Crystal record: LaPtGa (P-62m)

LaPtGa was built from LaPtIn (P-62m) by replacing In by Ga.

How was it computed?
Structure relaxed by r2SCAN in the program VASP. Relaxed separately: PBEsol (VASP) and the machine-learned potential PET-MAD-S 1.6.

Computing times, on virtual CPUs of a shared Intel Xeon server
Method | k-points | One run
r2SCAN (VASP) | 5×5×8 | 4 min on 2 CPUs
PBEsol (VASP) | 5×5×8 | 4 min on 1 CPU
PET-MAD-S 1.6 | n/a | under 1 s on 1 CPU
One run is the wall time to compute the 9-atom cell from scratch, at fixed geometry with those k-points, plus any analysis of its bands, orbitals and charges, which differs between methods.

The density of states is a broadened average over interpolated bands, and can be 20% or more from the value at the Fermi level itself.

Where are the atoms?
data_LaPtGa
_symmetry_space_group_name_H-M 'P-62m'
_symmetry_Int_Tables_number 189
_cell_length_a 7.343
_cell_length_b 7.343
_cell_length_c 4.178
_cell_angle_alpha 90
_cell_angle_beta 90
_cell_angle_gamma 120
loop_
_atom_site_label
_atom_site_fract_x
_atom_site_fract_y
_atom_site_fract_z
Ga1 0 0.2289 0
La1 0 0.5811 0.5
Pt1 0.3333 0.6667 0
Pt2 0 0 0.5

What does the calculation predict?
Property | Method and value
Formation energy (eV/atom) | r2SCAN gives −1.123, PBEsol gives −1.024, PET-MAD-S 1.6 gives −1.093
Volume per atom (Å³) | r2SCAN gives 21.67, PBEsol gives 20.96, PET-MAD-S 1.6 gives 21.97
Bulk modulus (GPa) | PET-MAD-S 1.6 gives 83
Density of states within 0.4 eV of E_F (states/eV per atom) | r2SCAN gives 0.57, PBEsol gives 0.59

It has no band gap in r2SCAN, and the states at the Fermi level are mainly La d, Pt p and Ga p. r2SCAN in the program GPAW has no result, as it didn't converge within the allowed steps. PBEsol in the program GPAW has no result, as it didn't converge within the allowed steps.

What is known of its stability?
At 0 K, PET-MAD-S 1.6 finds no imaginary vibration in a supercell of 18 atoms.